Cubic Zr4As3N from first principles

This crystal was built from NbN (Fm-3m) by replacing Nb by Zr, then replacing 75% of the N by As in an ordered pattern.

How was it computed?
The geometry is from r2SCAN (500 eV cutoff) under symmetry constraints. Values from PBEsol and the machine-learned potential PET-OMAD-S follow a separate relaxation.

Computing times, on virtual CPUs of a shared Intel Xeon (Granite Rapids) server
Method | k-points | One run
r2SCAN | 9×9×9 | 59 s on 1 CPU
PBEsol | 9×9×9 | 42 s on 1 CPU
PET-OMAD-S | n/a | under 1 s on 1 CPU
One run is the wall time to compute the 8-atom cell from scratch, at fixed geometry with those k-points, plus any analysis of its bands, orbitals and charges, which differs between methods.

A machine-learned potential finds that this structure, once disturbed, distorts and gains at least 138 meV per atom. The density of states is a broadened average over interpolated bands, and can be 20% or more from the value at the Fermi level itself.

What does the calculation predict?
Property | r2SCAN | PBEsol | PET-OMAD-S
Formation energy (eV/atom) | −1.064 | −0.970 | −1.009
Volume per atom (Å³) | 18.51 | 17.98 | 17.98
Bulk modulus (GPa) | n/a | 144 | 138
Density of states within 0.4 eV of E_F (states/eV per atom) | 0.48 | 0.48 | n/a
Shear modulus (GPa) | n/a | 72 | 61
Debye temperature from elasticity (K) | n/a | 407 | 377

It has no band gap in r2SCAN, and the states at the Fermi level are mainly Zr d.

What is known of its stability?
At 0 K, r2SCAN finds it unstable, with imaginary vibration at the zone centre (down to 188i cm⁻¹).

Where are the atoms?
The crystal is cubic (Pm-3m). Its primitive cell in POSCAR format:
Zr4As3N
1.0
5.2905 0 0
0 -5.2905 0
0 0 -5.2905
As N Zr
3 1 4
Direct
0 0 0
0 0.5 0.5
0.5 0 0.5
0.5 0.5 0
0.5 0.5 0.5
0.5 0 0
0 0.5 0
0 0 0.5